Relaxed structures: SbNO

In SbNO, a fraction x of the Sb atoms was replaced by As. Every composition used one cell of 12 atoms with 4 of these sites, and the atoms and the lattice relaxed.

SbNO (Cc), relaxed in optB86b-vdW (VASP):
{"group": "Cc", "cell": {"a": 7.488, "b": 7.852, "c": 5.09, "beta": 128.92}, "sites": [["N", "4a", 0.3227, 0.147, 0.9129], ["O", "4a", 0.4126, 0.4217, 0.5589], ["Sb", "4a", 0.0009, 0.1472, 0.4999]]}

SbNO (Cc), relaxed in mBEEF (VASP):
{"group": "Cc", "cell": {"a": 7.899, "b": 7.791, "c": 5.374, "beta": 132.46}, "sites": [["N", "4a", 0.3251, 0.1497, 0.2546], ["O", "4a", 0.4117, 0.4368, 0.7431], ["Sb", "4a", 0.4993, 0.3546, 0.5031]]}

SbNO (Cc), relaxed in PBE0 (our DFT code):
{"group": "Cc", "cell": {"a": 7.941, "b": 7.856, "c": 5.424, "beta": 132.44}, "sites": [["N", "4a", 0.3198, 0.1581, 0.2563], ["O", "4a", 0.4172, 0.4414, 0.7422], ["Sb", "4a", 0.4992, 0.3557, 0.5023]]}

Sb3AsN4O4 (P1), relaxed in HSE06 (VASP):
12
Lattice="-2.9528 2.4331 -3.8214 2.477 -2.9027 -3.815 -5.5678 -5.6106 0.1279" pbc="T T T"
O -0.611 -1.378 -6.109
Sb -2.453 -0.9 -5.679
N -3.052 -4.712 -5.238
O -2.596 -1.962 -4.078
O -2.731 -7.572 -3.962
As -2.193 1.686 -3.799
Sb -2.229 -3.83 -3.747
N -0.381 -4.142 -3.356
N -6.114 -4.342 -3.346
O -3.315 -4.011 -2.16
Sb -5.176 -3.651 -1.813
N 0.105 -1.512 -1.39

Sb3AsN4O4 (P1), relaxed in LDA (CP2K):
12
Lattice="-3.0275 2.3828 -3.7892 2.4267 -2.9599 -3.7702 -5.2233 -5.2417 -0.0889" pbc="T T T"
O -0.651 -1.59 -5.963
Sb -2.472 -0.84 -5.709
N -2.894 -4.514 -5.412
O -2.582 -7.281 -3.962
O -2.729 -1.845 -4.049
Sb -2.097 -3.689 -3.859
As -2.244 1.62 -3.745
N -5.812 -4.07 -3.576
N -0.218 -3.963 -3.528
O -3.083 -3.962 -2.186
Sb -4.944 -3.417 -1.966
N 0.147 -1.389 -1.453

SbAsN2O2 (P1), relaxed in optB86b-vdW (VASP):
12
Lattice="-2.8685 2.3628 -3.7125 2.3946 -2.8805 -3.7366 -5.1902 -5.2967 0.0448" pbc="T T T"
O -0.672 -1.423 -5.72
As -2.404 -0.964 -5.563
N -2.79 -4.538 -5.324
O -2.634 -7.08 -3.991
O -2.67 -1.81 -4.002
Sb -2.079 -3.678 -3.71
Sb -2.116 1.593 -3.72
N -5.426 -4.084 -3.281
N -0.199 -4.058 -3.315
O -3.03 -3.813 -1.973
As -4.762 -3.353 -1.816
N 0.043 -1.631 -1.622

SbAsN2O2 (P1), relaxed in mBEEF (VASP):
12
Lattice="-2.86 2.388 -3.704 2.43 -2.8418 -3.7166 -5.3433 -5.4099 0.1387" pbc="T T T"
O -0.701 -1.319 -5.759
As -2.41 -0.951 -5.515
N -2.85 -4.608 -5.178
O -2.614 -1.849 -4.01
O -2.641 -7.169 -3.947
Sb -2.102 1.624 -3.694
Sb -2.129 -3.696 -3.631
N -0.278 -4.058 -3.218
N -5.595 -4.148 -3.142
O -3.158 -3.797 -1.979
As -4.867 -3.429 -1.735
N 0.036 -1.676 -1.537

SbAsN2O2 (P1), relaxed in PBE0 (our DFT code):
12
Lattice="-2.8624 2.3951 -3.7183 2.4265 -2.8567 -3.7308 -5.3565 -5.4468 0.1325" pbc="T T T"
O -0.722 -1.311 -5.815
As -2.414 -0.966 -5.538
N -2.837 -4.671 -5.157
O -2.603 -1.887 -4.065
O -2.637 -7.236 -4.005
Sb -2.14 -3.72 -3.655
Sb -2.106 1.63 -3.715
N -0.319 -4.048 -3.201
N -5.641 -4.146 -3.128
O -3.182 -3.803 -2.024
As -4.874 -3.459 -1.748
N 0.059 -1.717 -1.498

SbAsN2O2 (P1), relaxed in HSE06 (VASP):
12
Lattice="-2.8656 2.3981 -3.7223 2.4313 -2.8568 -3.7342 -5.3601 -5.4458 0.136" pbc="T T T"
O -0.717 -1.313 -5.813
As -2.416 -0.962 -5.543
N -2.844 -4.663 -5.17
O -2.608 -1.878 -4.059
O -2.639 -7.229 -3.997
Sb -2.139 -3.719 -3.656
Sb -2.108 1.632 -3.718
N -0.309 -4.057 -3.209
N -5.638 -4.152 -3.135
O -3.18 -3.807 -2.017
As -4.879 -3.456 -1.747
N 0.053 -1.711 -1.509

SbAsN2O2 (P1), relaxed in vdW-DF-cx (SIESTA):
12
Lattice="-2.9203 2.3727 -3.6978 2.4038 -2.9334 -3.7215 -5.0015 -5.1097 -0.0407" pbc="T T T"
O -0.658 -1.491 -5.64
As -2.396 -0.932 -5.568
N -2.687 -4.421 -5.427
O -2.535 -6.935 -3.985
O -2.696 -1.727 -3.953
Sb -1.985 -3.606 -3.755
Sb -7.148 -3.508 -3.764
N -0.094 -4.064 -3.372
N -5.257 -3.966 -3.38
O -2.901 -3.765 -1.951
As -4.639 -3.207 -1.879
N 0.072 -1.586 -1.697

SbAsN2O2 (P1), relaxed in LDA (CP2K):
12
Lattice="-2.8771 2.3507 -3.6757 2.3808 -2.8861 -3.6963 -5.0746 -5.1789 0.0004" pbc="T T T"
O -0.692 -1.444 -5.662
As -2.389 -0.945 -5.521
N -2.695 -4.485 -5.296
O -2.572 -6.985 -3.988
O -2.664 -1.777 -3.978
Sb -2.023 -3.622 -3.702
Sb -2.115 1.586 -3.692
N -5.343 -3.966 -3.277
N -0.177 -3.995 -3.287
O -2.981 -3.765 -1.976
As -4.678 -3.266 -1.835
N 0.091 -1.628 -1.61

SbAs3N4O4 (P1), relaxed in PBEsol (our DFT code):
12
Lattice="-2.7832 2.3222 -3.5928 2.3616 -2.7585 -3.5995 -5.2375 -5.3002 0.1407" pbc="T T T"
O -0.731 -1.373 -5.561
As -2.443 -1.007 -5.364
N -2.719 -4.385 -4.95
O -2.552 -6.925 -3.764
O -2.617 -1.899 -3.82
Sb -2.032 1.574 -3.596
As -2.109 -3.583 -3.526
N -0.447 -3.976 -3.189
N -5.411 -4.035 -3.061
O -2.966 -3.736 -1.963
As -4.674 -3.289 -1.675
N -0.047 -1.66 -1.504

SbAs3N4O4 (P1), relaxed in HSE06 (VASP):
12
Lattice="-2.7811 2.3279 -3.5933 2.3684 -2.7524 -3.5985 -5.3147 -5.3731 0.1653" pbc="T T T"
O -0.76 -1.336 -5.601
As -2.458 -1.015 -5.354
N -2.746 -4.452 -4.897
O -2.6 -1.943 -3.851
O -2.567 -7.009 -3.779
Sb -2.029 1.578 -3.589
As -2.142 -3.614 -3.51
N -0.498 -3.984 -3.141
N -5.505 -4.077 -3.008
O -3.038 -3.738 -1.99
As -4.73 -3.343 -1.655
N -0.044 -1.69 -1.458

SbAs3N4O4 (P1), relaxed in LDA (CP2K):
12
Lattice="-2.7639 2.276 -3.5218 2.3153 -2.7398 -3.5286 -5.1578 -5.2192 0.0877" pbc="T T T"
O -0.731 -1.438 -5.409
As -2.438 -1.012 -5.278
N -2.696 -4.313 -4.919
O -2.592 -6.815 -3.692
O -2.645 -1.872 -3.716
Sb -7.169 -3.682 -3.45
As -2.084 -3.552 -3.486
N -0.428 -3.943 -3.174
N -5.309 -3.984 -3.082
O -2.914 -3.737 -1.906
As -4.617 -3.231 -1.688
N -0.04 -1.618 -1.535

AsNO (Cc), relaxed in optB86b-vdW (VASP):
{"group": "Cc", "cell": {"a": 7.024, "b": 7.073, "c": 4.886, "beta": 132.29}, "sites": [["As", "4a", 0.4996, 0.3577, 0.4996], ["N", "4a", 0.3321, 0.1504, 0.2513], ["O", "4a", 0.4045, 0.423, 0.7499]]}

AsNO (Cc), relaxed in mBEEF (VASP):
{"group": "Cc", "cell": {"a": 7.038, "b": 7.089, "c": 4.933, "beta": 132.46}, "sites": [["As", "4a", 0.4988, 0.358, 0.5001], ["N", "4a", 0.3274, 0.1562, 0.2562], ["O", "4a", 0.41, 0.4321, 0.7445]]}

AsNO (Cc), relaxed in PBE0 (our DFT code):
{"group": "Cc", "cell": {"a": 7.043, "b": 7.079, "c": 4.926, "beta": 132.25}, "sites": [["As", "4a", 0.4993, 0.3584, 0.5001], ["N", "4a", 0.3234, 0.1608, 0.2565], ["O", "4a", 0.4134, 0.4348, 0.7442]]}

AsNO (Cc), relaxed in LDA (CP2K):
{"group": "Cc", "cell": {"a": 6.919, "b": 6.98, "c": 4.795, "beta": 132.11}, "sites": [["As", "4a", 0.0002, 0.1429, 0.9989], ["N", "4a", 0.3301, 0.1528, 0.2489], ["O", "4a", 0.4059, 0.422, 0.753]]}
